Relaxed structures: Pt4AgCuIn2

In Pt4AgCuIn2, every Cu atom was replaced by Li, Zn or Au. Each began in the structure of Pt4AgCuIn2, and the atoms and the lattice relaxed within its symmetry.

Pt4AgCuIn2 (P4/mmm), relaxed in LDA (Quantum ESPRESSO):
{"group": "P4/mmm", "cell": {"a": 4.02, "c": 7.578}, "sites": [["Ag", "1a", 0, 0, 0], ["Cu", "1b", 0, 0, 0.5], ["In", "1c", 0.5, 0.5, 0], ["In", "1d", 0.5, 0.5, 0.5], ["Pt", "4i", 0, 0.5, 0.2596]]}

Pt4AgLiIn2 (P4/mmm), held on the lattice of Pt4AgCuIn2, relaxed in LDA (Quantum ESPRESSO):
{"group": "P4/mmm", "cell": {"a": 4.02, "c": 7.579}, "sites": [["Ag", "1a", 0, 0, 0], ["In", "1c", 0.5, 0.5, 0], ["In", "1d", 0.5, 0.5, 0.5], ["Li", "1b", 0, 0, 0.5], ["Pt", "4i", 0, 0.5, 0.2579]]}
